Relaxed structures: Cu2HgSnSe4

In Cu2HgSnSe4, a fraction x of the Se atoms was replaced by S. Every composition used one cell of 8 atoms with 4 of these sites, and the atoms and the lattice relaxed.

Cu2HgSnSe4 (I-42m), relaxed in SOGGA (VASP):
{"group": "I-42m", "cell": {"a": 5.799, "c": 11.364}, "sites": [["Cu", "4d", 0, 0.5, 0.25], ["Hg", "2a", 0, 0, 0], ["Se", "8i", 0.2448, 0.2448, 0.3564], ["Sn", "2b", 0, 0, 0.5]]}

Cu2HgSnSe4 (I-42m), relaxed in optB88-vdW (SIESTA):
{"group": "I-42m", "cell": {"a": 5.995, "c": 11.649}, "sites": [["Cu", "4d", 0, 0.5, 0.25], ["Hg", "2a", 0, 0, 0], ["Se", "8i", 0.245, 0.245, 0.3576], ["Sn", "2b", 0, 0, 0.5]]}

Cu2HgSnSe3S (Cm), relaxed in SOGGA (VASP):
{"group": "Cm", "cell": {"a": 8.089, "b": 8.104, "c": 6.904, "beta": 125.54}, "sites": [["Cu", "4b", 0.0032, 0.2644, 0.5104], ["Hg", "2a", 0.4928, 0.5, 0.9908], ["S", "2a", 0.1028, 0.5, 0.7182], ["Se", "2a", 0.111, 0, 0.7048], ["Se", "4b", 0.1421, 0.2547, 0.2855], ["Sn", "2a", 0.0028, 0.5, 0.9944]]}

Cu2HgSnSe3S (Cm), relaxed in optB88-vdW (SIESTA):
{"group": "Cm", "cell": {"a": 8.349, "b": 8.381, "c": 7.093, "beta": 125.79}, "sites": [["Cu", "4b", 0.4954, 0.2339, 0.4876], ["Hg", "2a", 0.0075, 0, 0.01], ["S", "2a", 0.3971, 0, 0.2808], ["Se", "2a", 0.3886, 0.5, 0.2939], ["Se", "4b", 0.3593, 0.2457, 0.7174], ["Sn", "2a", 0.4973, 0, 0.0052]]}

Cu2HgSnSe2S2 (Fmm2), relaxed in SOGGA (VASP):
{"group": "Fmm2", "cell": {"a": 7.984, "b": 7.993, "c": 11.123}, "sites": [["Cu", "8b", 0.25, 0.25, 0.2605], ["Hg", "4a", 0, 0, 0.9906], ["S", "8d", 0.2406, 0, 0.3554], ["Se", "8c", 0, 0.246, 0.6417], ["Sn", "4a", 0, 0, 0.4944]]}

Cu2HgSnSeS3 (Cm), relaxed in SOGGA (VASP):
{"group": "Cm", "cell": {"a": 7.893, "b": 7.896, "c": 6.738, "beta": 125.51}, "sites": [["Cu", "4b", 0.4932, 0.2353, 0.4896], ["Hg", "2a", 0.0013, 0, 0.0094], ["S", "2a", 0.1053, 0.5, 0.7212], ["S", "4b", 0.1439, 0.2587, 0.2878], ["Se", "2a", 0.1112, 0, 0.7088], ["Sn", "2a", 0.0079, 0.5, 0.0058]]}
